Relaxed structures from a DFT study of Mg on C's site in SiC (F-43m)

They can include metastable forms and reference structures, such as a clean host or a free molecule. Learned potentials proposed many of the starting structures, and made any amorphous part.

A periodic cell (C35MgSi36, charge +1, net moment 3 μB), relaxed in HSE06:
72
Lattice="0 -4.3567 8.7134 8.7134 0 4.3567 -4.3567 8.7134 0" pbc="T T T"
C -1.069 3.258 1.074
Si 0.069 2.116 2.112
Si -2.164 4.338 2.186
Si 2.175 4.383 2.194
Si -0.001 6.53 2.201
Si 2.372 -0.187 2.58
C 1.107 3.262 3.245
C -1.065 1.085 3.261
C -1.093 5.436 3.274
C 3.259 5.46 3.282
C 1.083 7.629 3.274
C 1.049 -1.158 3.366
C 3.341 1.14 3.363
Si 3.969 8.54 4.177
Si -2.159 2.188 4.344
Si -0.004 4.334 4.342
Si -0.017 0.014 4.38
Si 4.406 0.009 4.409
Si 2.18 2.222 4.369
Si 6.517 2.209 4.363
Si 4.342 4.367 4.367
Si -2.174 6.491 4.404
Si 2.13 6.494 4.363
C 1.082 1.132 5.427
C -1.094 3.273 5.447
C 1.058 5.425 5.45
C 3.266 -1.082 5.452
C 5.472 1.105 5.48
C 3.265 3.288 5.465
C -3.289 5.433 5.473
C 5.44 5.44 5.467
C 3.181 7.555 5.49
Si -0.021 -2.159 6.528
Si 4.36 -2.161 6.536
Si 2.181 0.062 6.492
Si -0.01 2.197 6.539
Si 4.361 2.201 6.545
Si -2.194 4.353 6.499
Si 2.171 4.367 6.546
Si 6.534 0.009 6.568
Si 4.345 6.521 6.558
C 1.044 -0.985 7.548
C 5.439 -1.08 7.635
C -1.104 1.116 7.629
C 3.266 1.111 7.621
C -3.298 3.276 7.647
C 1.076 3.276 7.629
C 5.452 3.274 7.632
C 3.254 5.447 7.641
C -1.118 5.471 7.634
Si 2.341 -1.789 8.538
Si 6.529 -2.159 8.716
Si -0.02 0.029 8.716
Si 4.396 0.06 8.709
Si -2.2 2.135 8.729
Si 2.172 2.186 8.712
Si 0.029 4.372 8.71
Si 4.347 4.354 8.713
Mg 1.765 -3.949 9.139
C 5.413 -3.245 9.789
C 7.604 -1.071 9.812
C 3.332 -0.986 9.839
C 1.083 1.1 9.806
C 5.464 1.128 9.806
C -1.104 3.282 9.825
C 3.253 3.274 9.8
Si 4.362 -2.148 10.904
Si 6.522 0.019 10.901
Si 4.335 2.18 10.885
Si 2.127 4.359 10.85
C 7.523 -3.223 11.911
C 5.435 -1.062 11.992

A periodic cell (C35MgSi36, charge +4), relaxed in DD-RSH-CAM:
72
Lattice="0 -4.3567 8.7134 8.7134 0 4.3567 -4.3567 8.7134 0" pbc="T T T"
C -1.156 3.303 1.049
Mg 1.831 1.837 1.83
Si -2.251 4.4 2.181
Si 0.045 6.48 2.178
Si 2.391 -0.405 2.394
Si -0.414 2.41 2.408
C 3.24 1.056 3.235
C 1.066 3.242 3.233
C 1.045 -1.16 3.305
C -1.16 1.051 3.3
C -1.1 5.435 3.26
C 3.264 5.433 3.26
C 1.093 7.61 3.257
Si 6.502 2.163 4.338
Si 4.343 4.338 4.342
Si 2.184 6.524 4.34
Si -0.02 -0.015 4.372
Si 4.382 -0.035 4.367
Si 2.163 2.168 4.418
Si -0.031 4.367 4.377
Si -2.187 6.473 4.407
C 3.262 -1.103 5.436
C 1.059 1.089 5.428
C 5.43 1.084 5.433
C -1.105 3.249 5.437
C 3.262 3.254 5.431
C 1.116 5.426 5.411
C 5.41 5.447 5.425
C -3.288 5.412 5.456
C 3.269 7.633 5.458
Si -0.026 -2.195 6.5
Si 2.181 0.043 6.48
Si 6.501 -0.015 6.519
Si -0.022 2.17 6.537
Si 4.35 2.174 6.526
Si -2.196 4.327 6.517
Si 2.175 4.337 6.528
Si 0.054 6.527 6.476
Si 4.322 6.501 6.526
C 1.05 -1.061 7.557
C 5.435 -1.108 7.61
C -1.105 1.068 7.607
C 3.259 1.082 7.607
C -3.258 3.266 7.637
C 1.081 3.25 7.607
C 5.43 3.26 7.619
C -1.048 5.399 7.561
C 3.251 5.424 7.611
Si 2.411 -1.955 8.301
Si 6.537 -2.194 8.691
Si -0.012 0.013 8.695
Si 4.373 0.017 8.674
Si -2.193 2.136 8.693
Si 2.179 2.18 8.694
Si 0.03 4.336 8.703
Si 4.333 4.343 8.707
Si 6.464 2.18 8.761
C 5.462 -3.292 9.785
C 3.245 -1.127 9.773
C 7.605 -1.105 9.786
C 1.093 1.071 9.772
C 5.412 1.069 9.826
C -1.053 3.196 9.762
C 3.262 3.252 9.799
Si 4.434 -2.207 10.867
Si 6.527 -0.021 10.883
Si 2.176 0.064 10.868
Si 4.338 2.171 10.886
Si 2.188 4.335 10.882
C 7.63 -3.259 11.991
C 5.429 -1.104 11.968
Si 4.308 4.303 13.022

A periodic cell (C35MgSi36, charge +3, net moment 1 μB), relaxed in DD-RSH-CAM:
72
Lattice="0 -4.3567 8.7134 8.7134 0 4.3567 -4.3567 8.7134 0" pbc="T T T"
C -1.176 3.312 1.05
Mg 1.823 1.843 1.792
Si -2.241 4.389 2.183
Si 0.043 6.479 2.183
Si 2.399 -0.407 2.401
Si -0.4 2.341 2.371
C 3.237 1.062 3.229
C 1.07 3.245 3.236
C 1.041 -1.158 3.304
C -1.2 1.045 3.334
C -1.1 5.435 3.263
C 3.265 5.437 3.263
C 1.094 7.611 3.259
Si 6.501 2.171 4.339
Si 4.343 4.342 4.344
Si 2.19 6.529 4.342
Si 4.323 8.694 4.343
Si -0.032 -0.011 4.371
Si 4.377 -0.036 4.365
Si 2.158 2.173 4.405
Si -0.025 4.352 4.361
Si -2.183 6.476 4.404
C 3.263 -1.103 5.434
C 1.06 1.09 5.424
C 5.427 1.084 5.432
C -1.103 3.249 5.437
C 3.263 3.253 5.429
C 1.121 5.427 5.398
C 5.409 5.448 5.432
C -3.286 5.414 5.457
C 3.268 7.639 5.461
Si -0.024 -2.191 6.507
Si 2.179 0.036 6.486
Si 6.495 -0.018 6.531
Si -0.021 2.17 6.534
Si 4.348 2.175 6.528
Si -2.188 4.325 6.519
Si 2.173 4.338 6.522
Si 0.055 6.52 6.474
Si 4.319 6.504 6.527
C 1.05 -1.056 7.548
C -1.014 5.389 7.529
C 5.43 -1.111 7.613
C -1.106 1.069 7.608
C 3.261 1.082 7.608
C 1.086 3.246 7.605
C 5.424 3.263 7.621
C 3.248 5.425 7.611
C -3.263 3.277 7.65
Si 2.427 -1.973 8.291
Si 6.533 -2.193 8.691
Si -0.016 0.003 8.696
Si 4.368 0.014 8.683
Si -2.195 2.138 8.695
Si 2.182 2.177 8.693
Si 0.03 4.333 8.695
Si 4.332 4.344 8.706
Si 6.466 2.18 8.758
C 5.461 -3.294 9.787
C 3.263 -1.114 9.777
C 7.601 -1.108 9.789
C 1.092 1.07 9.773
C 5.406 1.081 9.833
C -1.05 3.194 9.763
C 3.261 3.255 9.801
Si 4.427 -2.2 10.863
Si 6.521 -0.016 10.881
Si 2.177 0.057 10.872
Si 4.338 2.18 10.897
Si 2.189 4.337 10.888
C 7.63 -3.254 11.996
C 5.425 -1.102 11.967

A periodic cell (C35MgSi36, charge +2), relaxed in DD-RSH-CAM:
72
Lattice="0 -4.3567 8.7134 8.7134 0 4.3567 -4.3567 8.7134 0" pbc="T T T"
C -1.142 3.285 1.059
Si -0.164 2.209 2.198
Si -2.221 4.358 2.182
Si 0.032 6.492 2.203
Si 2.579 -0.529 2.729
C 3.252 1.117 3.242
C 1.069 3.238 3.214
C 1.009 -1.16 3.34
C -1.14 1.081 3.284
C -1.113 5.419 3.269
C 3.244 5.431 3.259
C 1.105 7.616 3.268
Si 8.583 -0.013 4.347
Si 2.15 2.201 4.34
Si 6.491 2.192 4.348
Si -0.032 4.33 4.349
Si 2.168 6.516 4.349
Si -0.04 0.006 4.37
Si 4.385 -0.02 4.373
Si 4.327 4.356 4.353
Si -2.205 6.452 4.427
C 3.241 -1.094 5.443
C 1.05 1.131 5.405
C 3.243 3.264 5.429
C 1.086 5.426 5.421
C 5.427 1.096 5.452
C -1.12 3.271 5.455
C -3.305 5.411 5.487
C 5.414 5.447 5.451
C 3.234 7.618 5.467
Si -0.039 -2.172 6.523
Si 6.507 -0.003 6.543
Si 2.153 0.084 6.465
Si -0.035 2.194 6.539
Si 4.336 2.197 6.527
Si 2.165 4.345 6.533
Si 0.032 6.538 6.511
Si 4.322 6.515 6.542
Si -2.212 4.335 6.556
C 1.008 -1.014 7.545
C 5.449 -1.094 7.625
C -1.124 1.111 7.63
C 3.249 1.112 7.614
C 1.07 3.261 7.62
C 5.421 3.269 7.625
C -1.094 5.411 7.633
C 3.243 5.431 7.625
C -3.305 3.295 7.678
Si 2.585 -1.658 8.136
Si 6.533 -2.176 8.705
Si -0.037 0.023 8.705
Si 4.38 0.041 8.687
Si -2.217 2.178 8.732
Si 2.165 2.188 8.708
Si 6.499 2.198 8.726
Si 0.03 4.344 8.717
Si 4.327 4.343 8.714
C 5.445 -3.269 9.8
C 3.252 -1.111 9.786
C 7.589 -1.081 9.806
C 1.079 1.077 9.786
C 5.42 1.11 9.826
C -1.101 3.274 9.812
C 3.246 3.264 9.807
Mg 2.042 -3.177 9.879
Si 4.4 -2.166 10.883
Si 2.155 -0.002 10.873
Si 6.513 0.013 10.899
Si 4.32 2.185 10.902
Si 2.171 4.35 10.888
C 7.588 -3.243 11.983
C 5.42 -1.076 11.978

A periodic cell (C35MgSi36, charge +1, net moment 1 μB), relaxed in DD-RSH-CAM:
72
Lattice="0 -4.3567 8.7134 8.7134 0 4.3567 -4.3567 8.7134 0" pbc="T T T"
Si 0.06 0.157 0.148
C -1.185 3.353 1.083
Mg 1.857 1.809 1.85
Si -0.366 2.194 2.243
Si -2.214 4.403 2.218
Si 0.075 6.488 2.221
Si 2.375 -0.373 2.385
C 1.081 3.227 3.247
C 3.294 1.066 3.298
C -1.07 5.438 3.302
C 3.286 5.454 3.304
C 1.128 7.624 3.303
C 1.071 -1.18 3.377
C -1.198 1.056 3.397
Si -0.008 -0.003 4.4
Si 4.397 -0.017 4.4
Si 2.186 2.18 4.427
Si 6.52 2.195 4.374
Si 0.009 4.338 4.375
Si 4.363 4.364 4.387
Si -2.157 6.484 4.444
Si 2.234 6.559 4.391
C 1.153 5.44 5.427
C 3.291 -1.094 5.472
C 1.093 1.103 5.453
C 5.462 1.093 5.482
C -1.078 3.257 5.471
C 3.286 3.264 5.47
C -3.256 5.418 5.51
C 5.426 5.47 5.479
C 3.308 7.674 5.505
Si -0.004 -2.171 6.548
Si 2.202 0.038 6.525
Si 0.069 6.522 6.515
Si 6.523 -0.013 6.585
Si 0.007 2.18 6.565
Si 4.374 2.182 6.57
Si -2.157 4.33 6.573
Si 2.197 4.353 6.559
Si 4.342 6.533 6.575
C -0.968 5.398 7.545
C 1.07 -1.018 7.554
C -1.086 1.087 7.642
C 3.286 1.09 7.649
C 1.116 3.253 7.645
C 5.445 -1.105 7.654
C -3.248 3.326 7.731
C 5.446 3.277 7.662
C 3.27 5.436 7.657
Si 2.327 -2.084 8.373
Si 6.547 -2.182 8.732
Si 0.005 0.009 8.73
Si 4.369 0.002 8.735
Si -2.17 2.168 8.742
Si 2.209 2.181 8.741
Si 0.043 4.338 8.733
Si 6.493 2.186 8.795
Si 4.361 4.357 8.754
C 5.48 -3.285 9.832
C 3.285 -1.117 9.806
C 7.615 -1.093 9.825
C 1.129 1.065 9.817
C -0.987 3.167 9.809
C 3.284 3.271 9.849
C 5.414 1.105 9.88
Si 4.436 -2.19 10.904
Si 2.206 0.038 10.909
Si 6.535 0.006 10.916
Si 2.222 4.361 10.943
Si 4.369 2.216 10.967
C 7.652 -3.227 12.037
C 5.437 -1.082 12.002

A periodic cell (C35MgSi36), relaxed in DD-RSH-CAM:
72
Lattice="0 -4.3567 8.7134 8.7134 0 4.3567 -4.3567 8.7134 0" pbc="T T T"
Si 0.236 0.271 0.252
C -1.213 3.368 1.05
Mg 1.864 1.852 1.856
Si -0.372 2.164 2.147
Si 2.174 -0.365 2.184
Si -2.23 4.41 2.185
Si 0.06 6.493 2.192
C 3.25 1.047 3.241
C 1.064 3.24 3.219
C -1.212 1.061 3.349
C -1.082 5.438 3.274
C 3.274 5.462 3.275
C 1.117 7.627 3.274
C 1.056 -1.215 3.369
Si 4.359 -0.014 4.343
Si 6.513 2.19 4.332
Si 0.001 4.34 4.339
Si -0.022 -0.012 4.353
Si 2.171 2.173 4.386
Si 4.348 4.366 4.355
Si -2.174 6.483 4.414
Si 2.239 6.586 4.372
C 3.276 -1.093 5.439
C 1.076 1.103 5.411
C 5.437 1.092 5.437
C -1.087 3.252 5.431
C 3.267 3.263 5.436
C 1.14 5.449 5.4
C 5.406 5.472 5.449
C -3.268 5.409 5.483
C 3.316 7.696 5.481
Si -0.028 -2.174 6.517
Si 2.186 0.041 6.484
Si 6.51 -0.014 6.54
Si -0.009 2.171 6.526
Si 4.362 2.181 6.532
Si -2.169 4.319 6.541
Si 2.176 4.351 6.526
Si 0.048 6.525 6.487
Si 4.316 6.535 6.549
C 1.057 -1 7.496
C -0.99 5.403 7.514
C 5.426 -1.103 7.621
C -1.1 1.075 7.599
C 3.268 1.093 7.613
C 1.095 3.25 7.612
C 5.431 3.277 7.629
C 3.247 5.424 7.628
C -3.24 3.324 7.7
Si 2.168 -2.19 8.344
Si 6.524 -2.187 8.699
Si -0.009 0.005 8.69
Si 4.34 -0.008 8.703
Si -2.176 2.162 8.702
Si 2.193 2.182 8.714
Si 0.018 4.332 8.71
Si 4.347 4.356 8.728
Si 6.481 2.179 8.755
C 5.468 -3.291 9.805
C 3.246 -1.133 9.76
C 7.594 -1.095 9.782
C 1.115 1.064 9.784
C 5.394 1.102 9.844
C -0.992 3.141 9.781
C 3.272 3.271 9.823
Si 4.406 -2.203 10.868
Si 2.193 0.045 10.874
Si 6.515 -0.002 10.877
Si 2.23 4.371 10.936
Si 4.367 2.23 10.95
C 7.668 -3.227 12.03
C 5.413 -1.087 11.964

A periodic cell (C35MgSi36, charge -2), relaxed in DD-RSH-CAM:
72
Lattice="0 -4.3567 8.7134 8.7134 0 4.3567 -4.3567 8.7134 0" pbc="T T T"
C -1.178 3.331 1.099
Si 2.166 4.334 2.206
Si -2.217 4.379 2.195
Si 0.015 6.478 2.2
Si 2.287 -0.119 2.288
Si -0.099 2.293 2.286
C 1.061 -1.137 3.317
C -1.125 1.088 3.317
C -1.107 5.43 3.292
C 3.254 5.425 3.276
C 1.087 7.596 3.276
C 3.322 1.074 3.358
C 1.076 3.341 3.356
Si -0.01 -0.001 4.359
Si 4.382 -0.013 4.386
Si 2.173 2.188 4.356
Si 6.529 2.174 4.366
Si -0.022 4.37 4.408
Si 4.344 4.355 4.364
Si -2.191 6.514 4.378
Si 2.165 6.506 4.368
C 3.261 -1.095 5.419
C 1.074 1.109 5.431
C 5.468 1.082 5.479
C -1.111 3.261 5.467
C 3.264 3.269 5.454
C -3.282 5.42 5.475
C 1.077 5.445 5.468
C 5.405 5.459 5.463
C 3.225 7.585 5.452
Si -0.032 -2.205 6.546
Si 4.379 -2.157 6.534
Si 2.19 0.035 6.501
Si -0.021 2.174 6.543
Si 4.36 2.194 6.54
Si 2.165 4.349 6.549
Si 4.327 6.541 6.546
Si 6.57 0.004 6.551
Si -2.219 4.318 6.563
C 1.031 -1.075 7.605
C 5.497 -1.093 7.63
C -1.1 1.074 7.627
C 3.264 1.131 7.619
C -3.295 3.169 7.581
C 1.069 3.255 7.631
C 5.438 3.268 7.643
C -1.104 5.393 7.627
C 3.255 5.427 7.64
Si 2.728 -1.611 8.15
Si 6.533 -2.188 8.723
Si -0.025 -0.006 8.736
Si 4.382 0.014 8.684
Si -2.194 2.158 8.722
Si 2.169 2.175 8.715
Si 6.52 2.174 8.736
Si -0.035 4.323 8.733
Si 4.34 4.34 8.729
Mg 1.452 -2.921 9.481
C 5.406 -3.287 9.788
C 7.615 -1.098 9.813
C 1.111 1.051 9.811
C 5.438 1.082 9.801
C -1.038 3.157 9.82
C 3.248 3.248 9.809
C 3.277 -1.097 9.855
Si 4.345 -2.211 10.913
Si 6.522 -0.01 10.897
Si 4.335 2.132 10.881
Si 2.137 4.335 10.874
C 7.532 -3.284 11.92
C 5.432 -1.096 11.988
Si 4.259 4.265 12.973

A periodic cell (C35MgSi36, charge -1, net moment 1 μB), relaxed in DD-RSH-CAM:
72
Lattice="0 -4.3567 8.7134 8.7134 0 4.3567 -4.3567 8.7134 0" pbc="T T T"
C -1.161 3.315 1.092
Si 2.17 4.338 2.192
Si -2.216 4.378 2.194
Si 0.015 6.484 2.199
Si 2.3 -0.123 2.338
Si -0.148 2.253 2.266
C 1.061 -1.145 3.329
C -1.125 1.077 3.32
C 1.076 3.283 3.297
C -1.101 5.423 3.287
C 3.255 5.427 3.273
C 1.091 7.596 3.276
C 3.337 1.075 3.369
Si 4.19 8.648 4.281
Si -0.008 -0.009 4.371
Si 4.392 -0.017 4.39
Si 2.181 2.179 4.356
Si 6.515 2.178 4.361
Si -0.018 4.347 4.385
Si 4.341 4.354 4.363
Si -2.187 6.506 4.381
Si 2.164 6.502 4.362
C 3.265 -1.1 5.417
C 1.075 1.109 5.432
C 3.262 3.268 5.45
C 1.084 5.427 5.449
C 5.469 1.082 5.482
C -1.109 3.259 5.464
C -3.283 5.422 5.476
C 5.409 5.454 5.462
C 3.219 7.583 5.464
Si -0.032 -2.195 6.539
Si 4.383 -2.166 6.524
Si 2.193 0.04 6.494
Si -0.018 2.177 6.545
Si 4.36 2.195 6.539
Si 2.169 4.344 6.549
Si 6.552 -0.005 6.557
Si -2.214 4.327 6.555
Si 4.333 6.534 6.554
C 1.032 -1.071 7.602
C 5.489 -1.098 7.634
C -1.106 1.085 7.63
C 3.264 1.132 7.619
C -3.302 3.226 7.623
C 1.07 3.258 7.632
C 5.441 3.268 7.641
C -1.101 5.396 7.624
C 3.253 5.428 7.641
Si 2.737 -1.593 8.13
Si 6.531 -2.188 8.724
Si -0.022 0.006 8.727
Si 4.38 0.018 8.69
Si -2.196 2.17 8.734
Si 2.171 2.18 8.714
Si 6.514 2.179 8.743
Si -0.028 4.325 8.732
Si 4.34 4.342 8.729
Mg 1.521 -2.948 9.468
C 5.406 -3.283 9.791
C 3.27 -1.105 9.849
C 7.609 -1.094 9.815
C 1.108 1.057 9.807
C 5.432 1.09 9.817
C -1.045 3.175 9.826
C 3.249 3.254 9.811
Si 4.348 -2.208 10.916
Si 6.52 -0.007 10.904
Si 4.333 2.156 10.894
Si 2.133 4.338 10.87
C 7.529 -3.272 11.919
C 5.429 -1.091 11.988

A periodic cell (C35MgSi36, net moment 2 μB), relaxed in DD-RSH-CAM:
72
Lattice="0 -4.3567 8.7134 8.7134 0 4.3567 -4.3567 8.7134 0" pbc="T T T"
C -1.126 3.283 1.078
Si -0.056 2.218 2.213
Si -2.204 4.353 2.183
Si 2.152 4.359 2.188
Si -0.004 6.519 2.207
Si 2.587 -0.503 2.713
C 1.005 -1.154 3.337
C -1.123 1.096 3.284
C 3.267 1.132 3.275
C 1.065 3.308 3.287
C -1.115 5.418 3.274
C 3.247 5.436 3.265
C 1.103 7.619 3.266
Si 2.151 2.216 4.345
Si 4.25 8.656 4.298
Si -0.035 0.013 4.363
Si 4.373 -0.016 4.37
Si 6.514 2.185 4.36
Si -0.029 4.358 4.374
Si 4.334 4.359 4.354
Si -2.195 6.48 4.408
Si 2.16 6.517 4.356
C 3.245 -1.088 5.444
C 1.063 1.127 5.413
C 3.251 3.274 5.44
C 1.068 5.449 5.448
C 5.439 1.095 5.461
C -1.117 3.272 5.454
C -3.298 5.418 5.484
C 5.421 5.45 5.453
C 3.225 7.603 5.451
Si -0.037 -2.177 6.534
Si 4.359 -2.153 6.541
Si 6.532 0.005 6.545
Si 2.166 0.06 6.488
Si -0.03 2.19 6.534
Si 4.343 2.199 6.534
Si -2.219 4.325 6.55
Si 2.16 4.357 6.534
Si 4.321 6.527 6.537
C 5.464 -1.088 7.627
C 1.004 -1.016 7.555
C -1.116 1.102 7.625
C 3.249 1.124 7.615
C -3.313 3.226 7.605
C 1.069 3.264 7.618
C 5.427 3.272 7.628
C -1.11 5.409 7.631
C 3.246 5.434 7.629
Si 2.583 -1.649 8.204
Si 6.532 -2.171 8.709
Si -0.036 0.015 8.715
Si 4.364 0.021 8.682
Si -2.221 2.173 8.705
Si 2.16 2.186 8.708
Si 6.512 2.189 8.719
Si 0.013 4.349 8.704
Si 4.333 4.346 8.717
Mg 1.874 -3.331 9.742
C 5.427 -3.268 9.794
C 3.269 -1.076 9.836
C 7.597 -1.084 9.807
C 1.076 1.083 9.798
C 5.43 1.098 9.799
C -1.111 3.272 9.774
C 3.242 3.262 9.799
Si 4.374 -2.164 10.895
Si 6.515 0.009 10.893
Si 4.324 2.159 10.875
Si 2.16 4.35 10.881
C 7.573 -3.259 11.961
C 5.433 -1.081 11.986

A periodic cell (C35MgSi36, charge +1, net moment 1 μB), relaxed in DD-RSH-CAM:
72
Lattice="0 -4.3567 8.7134 8.7134 0 4.3567 -4.3567 8.7134 0" pbc="T T T"
C -1.069 3.257 1.073
Si 0.066 2.117 2.114
Si -2.165 4.338 2.187
Si 2.175 4.384 2.193
Si -0.001 6.531 2.202
Si 2.372 -0.186 2.58
C 1.107 3.261 3.244
C -1.064 1.084 3.261
C -1.093 5.435 3.273
C 3.259 5.46 3.282
C 1.083 7.63 3.274
C 1.048 -1.159 3.366
C 3.341 1.141 3.363
Si 3.967 8.54 4.177
Si -2.159 2.188 4.344
Si -0.004 4.334 4.342
Si -0.016 0.013 4.381
Si 4.405 0.008 4.409
Si 2.181 2.222 4.37
Si 6.516 2.209 4.363
Si 4.341 4.366 4.367
Si -2.173 6.491 4.404
Si 2.13 6.494 4.362
C 1.082 1.132 5.428
C -1.094 3.272 5.447
C 1.058 5.426 5.449
C 3.265 -1.082 5.452
C 5.472 1.105 5.48
C 3.264 3.288 5.465
C -3.289 5.433 5.473
C 5.44 5.439 5.467
C 3.181 7.554 5.491
Si -0.02 -2.159 6.528
Si 4.359 -2.16 6.536
Si 2.181 0.062 6.493
Si -0.01 2.197 6.539
Si 4.361 2.201 6.545
Si -2.195 4.353 6.499
Si 2.172 4.367 6.546
Si 6.534 0.009 6.568
Si 4.345 6.52 6.558
C 1.043 -0.985 7.548
C 5.439 -1.08 7.635
C -1.104 1.115 7.629
C 3.265 1.111 7.622
C -3.297 3.278 7.648
C 1.076 3.276 7.629
C 5.452 3.273 7.632
C 3.254 5.447 7.641
C -1.119 5.47 7.634
Si 2.341 -1.788 8.539
Si 6.529 -2.158 8.716
Si -0.02 0.029 8.716
Si 4.396 0.06 8.709
Si -2.2 2.135 8.729
Si 2.172 2.187 8.712
Si 0.03 4.372 8.71
Si 4.347 4.354 8.713
Mg 1.769 -3.953 9.135
C 5.413 -3.245 9.789
C 7.604 -1.071 9.813
C 3.333 -0.985 9.84
C 1.082 1.101 9.806
C 5.464 1.128 9.807
C -1.105 3.283 9.823
C 3.253 3.274 9.8
Si 4.363 -2.148 10.904
Si 6.522 0.018 10.902
Si 4.334 2.18 10.885
Si 2.128 4.359 10.85
C 7.523 -3.222 11.911
C 5.435 -1.063 11.992
